Relaxed structures: Ba2ZnTeO6

In Ba2ZnTeO6, one Ba atom in 6 was replaced by K, Rb or Y. All runs used one cell of 30 atoms, in which the atoms and the lattice relaxed.

Ba2ZnTeO6 (I4/mmm), relaxed in PBEsol (VASP):
{"group": "I4/mmm", "cell": {"a": 5.758, "c": 8.142}, "sites": [["Ba", "4d", 0, 0.5, 0.25], ["O", "4e", 0, 0, 0.2398], ["O", "8h", 0.2397, 0.2397, 0], ["Te", "2a", 0, 0, 0], ["Zn", "2b", 0, 0, 0.5]]}

K substituting for Ba in Ba2ZnTeO6 (I4/mmm), 1 in 6, spin-polarized, relaxed in PBEsol (VASP):
{"group": "I-4m2", "cell": {"a": 5.74, "c": 24.49}, "sites": [["Ba", "2a", 0, 0, 0], ["Ba", "4e", 0, 0, 0.1666], ["Ba", "4e", 0, 0, 0.3349], ["K", "2b", 0, 0, 0.5], ["O", "4f", 0, 0.5, 0.1705], ["O", "4f", 0, 0.5, 0.5039], ["O", "4f", 0, 0.5, 0.663], ["O", "8h", 0.2403, 0.2597, 0.25], ["O", "16j", 0.2373, 0.2572, 0.9154], ["Te", "2c", 0, 0.5, 0.25], ["Te", "4f", 0, 0.5, 0.5826], ["Zn", "2d", 0, 0.5, 0.75], ["Zn", "4f", 0, 0.5, 0.0803]]}

Rb substituting for Ba in Ba2ZnTeO6 (I4/mmm), 1 in 6, spin-polarized, relaxed in PBEsol (VASP):
{"group": "I-4m2", "cell": {"a": 5.755, "c": 24.511}, "sites": [["Ba", "2a", 0, 0, 0], ["Ba", "4e", 0, 0, 0.1669], ["Ba", "4e", 0, 0, 0.3345], ["O", "4f", 0, 0.5, 0.1706], ["O", "4f", 0, 0.5, 0.5043], ["O", "4f", 0, 0.5, 0.6636], ["O", "8h", 0.2399, 0.2601, 0.25], ["O", "16j", 0.2358, 0.2563, 0.9144], ["Rb", "2b", 0, 0, 0.5], ["Te", "2c", 0, 0.5, 0.25], ["Te", "4f", 0, 0.5, 0.5832], ["Zn", "2d", 0, 0.5, 0.75], ["Zn", "4f", 0, 0.5, 0.0806]]}

Y substituting for Ba in Ba2ZnTeO6 (I4/mmm), 1 in 6, relaxed in PBEsol (VASP):
30
Lattice="0.003 -4.0564 -4.094 -0.0084 -4.0598 4.0974 -12.1762 4.05 0.0153" pbc="T T T"
Ba -6.048 -2.028 -2.058
O -12.08 -0.194 -2.098
O -4.075 -4.014 -1.994
Ba -10.154 -2.063 -2.025
Ba -2.025 -2.02 -2.029
O -8.355 0.359 -1.989
O -8.21 -1.955 -0.279
O -12.123 2.091 -0.253
O -10.161 -4.364 -0.161
O -10.163 0.258 -0.154
O -4.111 -6.044 -0.053
Te -4.069 -4.064 -0.005
O -2.051 -4.132 -0.003
Zn -8.146 -4.029 0.049
O -6.081 -4.016 -0.013
O -4.005 -2.071 0.031
Te -8.203 -0.017 -0.014
O -6.249 -0.046 0.001
Zn -4.068 0.009 -0.001
O -1.875 0.136 0.042
Te -12.107 -4.055 0.052
Zn -12.172 -0.07 0.074
O -8.126 1.943 0.176
O -11.718 -2.127 0.446
O -8.433 -0.376 1.913
O -4.08 -4.098 1.987
Ba -2.084 -2.026 2.021
Ba -6.126 -2.025 2.054
O -12.162 0.201 2.183
Y -10.185 -2.066 2.41
